Relaxed structures: ZrTaCo4

In ZrTaCo4, one Zr atom in 4 was replaced by Ti, Y or Hf. All runs used one cell of 24 atoms, in which the atoms and the lattice relaxed.

ZrTaCo4 (F-43m), spin-polarized, relaxed in GAM (VASP):
{"group": "F-43m", "cell": {"a": 6.889}, "sites": [["Co", "16e", 0.1247, 0.1247, 0.3753], ["Ta", "4d", 0.25, 0.25, 0.75], ["Zr", "4a", 0, 0, 0]]}

ZrTaCo4 (F-43m), spin-polarized, relaxed in HSE06 (our DFT code):
{"group": "F-43m", "cell": {"a": 6.938}, "sites": [["Co", "16e", 0.125, 0.125, 0.375], ["Ta", "4d", 0.25, 0.25, 0.75], ["Zr", "4a", 0, 0, 0]]}

Ti substituting for Zr in ZrTaCo4 (F-43m), 1 in 4, spin-polarized, relaxed in r2SCAN (our DFT code):
{"group": "P-43m", "cell": {"a": 6.812}, "sites": [["Co", "4e", 0.3751, 0.3751, 0.3751], ["Co", "12i", 0.1235, 0.1235, 0.3727], ["Ta", "4e", 0.241, 0.241, 0.759], ["Ti", "1a", 0, 0, 0], ["Zr", "3c", 0, 0.5, 0.5]]}

Ti substituting for Zr in ZrTaCo4 (F-43m), 1 in 4, spin-polarized, relaxed in PBEsol (our DFT code):
{"group": "P-43m", "cell": {"a": 6.698}, "sites": [["Co", "4e", 0.3755, 0.3755, 0.3755], ["Co", "12i", 0.1234, 0.1234, 0.3715], ["Ta", "4e", 0.2431, 0.2431, 0.7569], ["Ti", "1a", 0, 0, 0], ["Zr", "3c", 0, 0.5, 0.5]]}

Ti substituting for Zr in ZrTaCo4 (F-43m), 1 in 4, spin-polarized, relaxed in GAM (VASP):
{"group": "P-43m", "cell": {"a": 6.854}, "sites": [["Co", "4e", 0.3752, 0.3752, 0.3752], ["Co", "12i", 0.1234, 0.1234, 0.3726], ["Ta", "4e", 0.2422, 0.2422, 0.7578], ["Ti", "1a", 0, 0, 0], ["Zr", "3c", 0, 0.5, 0.5]]}

Ti substituting for Zr in ZrTaCo4 (F-43m), 1 in 4, spin-polarized, relaxed in r2SCAN+rVV10 (our DFT code):
{"group": "P-43m", "cell": {"a": 6.79}, "sites": [["Co", "4e", 0.3751, 0.3751, 0.3751], ["Co", "12i", 0.1235, 0.1235, 0.3727], ["Ta", "4e", 0.2413, 0.2413, 0.7587], ["Ti", "1a", 0, 0, 0], ["Zr", "3c", 0, 0.5, 0.5]]}

Y substituting for Zr in ZrTaCo4 (F-43m), 1 in 4, spin-polarized, relaxed in r2SCAN (our DFT code):
{"group": "P-43m", "cell": {"a": 6.874}, "sites": [["Co", "4e", 0.3756, 0.3756, 0.3756], ["Co", "12i", 0.1266, 0.1266, 0.3787], ["Ta", "4e", 0.2556, 0.2556, 0.7444], ["Y", "1a", 0, 0, 0], ["Zr", "3c", 0, 0.5, 0.5]]}

Y substituting for Zr in ZrTaCo4 (F-43m), 1 in 4, spin-polarized, relaxed in PBEsol (our DFT code):
{"group": "P-43m", "cell": {"a": 6.752}, "sites": [["Co", "4e", 0.3752, 0.3752, 0.3752], ["Co", "12i", 0.1271, 0.1271, 0.3799], ["Ta", "4e", 0.2537, 0.2537, 0.7463], ["Y", "1a", 0, 0, 0], ["Zr", "3c", 0, 0.5, 0.5]]}

Y substituting for Zr in ZrTaCo4 (F-43m), 1 in 4, spin-polarized, relaxed in GAM (VASP):
{"group": "P-43m", "cell": {"a": 6.924}, "sites": [["Co", "4e", 0.3757, 0.3757, 0.3757], ["Co", "12i", 0.1266, 0.1266, 0.3789], ["Ta", "4e", 0.2553, 0.2553, 0.7447], ["Y", "1a", 0, 0, 0], ["Zr", "3c", 0, 0.5, 0.5]]}

Y substituting for Zr in ZrTaCo4 (F-43m), 1 in 4, spin-polarized, relaxed in r2SCAN+rVV10 (our DFT code):
{"group": "P-43m", "cell": {"a": 6.85}, "sites": [["Co", "4e", 0.3757, 0.3757, 0.3757], ["Co", "12i", 0.1264, 0.1264, 0.3783], ["Ta", "4e", 0.2552, 0.2552, 0.7448], ["Y", "1a", 0, 0, 0], ["Zr", "3c", 0, 0.5, 0.5]]}

Y substituting for Zr in ZrTaCo4 (F-43m), 1 in 4, spin-polarized, relaxed in HSE06 (our DFT code):
{"group": "P-43m", "cell": {"a": 6.97}, "sites": [["Co", "4e", 0.3762, 0.3762, 0.3762], ["Co", "12i", 0.1272, 0.1272, 0.3785], ["Ta", "4e", 0.2573, 0.2573, 0.7427], ["Y", "1a", 0, 0, 0], ["Zr", "3c", 0, 0.5, 0.5]]}

Hf substituting for Zr in ZrTaCo4 (F-43m), 1 in 4, spin-polarized, relaxed in r2SCAN (our DFT code):
{"group": "P-43m", "cell": {"a": 6.838}, "sites": [["Co", "4e", 0.3752, 0.3752, 0.3752], ["Co", "12i", 0.1242, 0.1242, 0.3744], ["Hf", "1a", 0, 0, 0], ["Ta", "4e", 0.2492, 0.2492, 0.7508], ["Zr", "3c", 0, 0.5, 0.5]]}

Hf substituting for Zr in ZrTaCo4 (F-43m), 1 in 4, spin-polarized, relaxed in PBEsol (our DFT code):
{"group": "P-43m", "cell": {"a": 6.724}, "sites": [["Co", "4e", 0.3752, 0.3752, 0.3752], ["Co", "12i", 0.1245, 0.1245, 0.3743], ["Hf", "1a", 0, 0, 0], ["Ta", "4e", 0.2496, 0.2496, 0.7504], ["Zr", "3c", 0, 0.5, 0.5]]}

Hf substituting for Zr in ZrTaCo4 (F-43m), 1 in 4, spin-polarized, relaxed in GAM (VASP):
{"group": "P-43m", "cell": {"a": 6.88}, "sites": [["Co", "4e", 0.3752, 0.3752, 0.3752], ["Co", "12i", 0.1243, 0.1243, 0.3743], ["Hf", "1a", 0, 0, 0], ["Ta", "4e", 0.2491, 0.2491, 0.7509], ["Zr", "3c", 0, 0.5, 0.5]]}

Hf substituting for Zr in ZrTaCo4 (F-43m), 1 in 4, spin-polarized, relaxed in r2SCAN+rVV10 (our DFT code):
{"group": "P-43m", "cell": {"a": 6.815}, "sites": [["Co", "4e", 0.3752, 0.3752, 0.3752], ["Co", "12i", 0.1242, 0.1242, 0.3744], ["Hf", "1a", 0, 0, 0], ["Ta", "4e", 0.2492, 0.2492, 0.7508], ["Zr", "3c", 0, 0.5, 0.5]]}

Hf substituting for Zr in ZrTaCo4 (F-43m), 1 in 4, spin-polarized, relaxed in HSE06 (our DFT code):
{"group": "P-43m", "cell": {"a": 6.932}, "sites": [["Co", "4e", 0.375, 0.375, 0.375], ["Co", "12i", 0.1246, 0.1246, 0.3744], ["Hf", "1a", 0, 0, 0], ["Ta", "4e", 0.2495, 0.2495, 0.7505], ["Zr", "3c", 0, 0.5, 0.5]]}
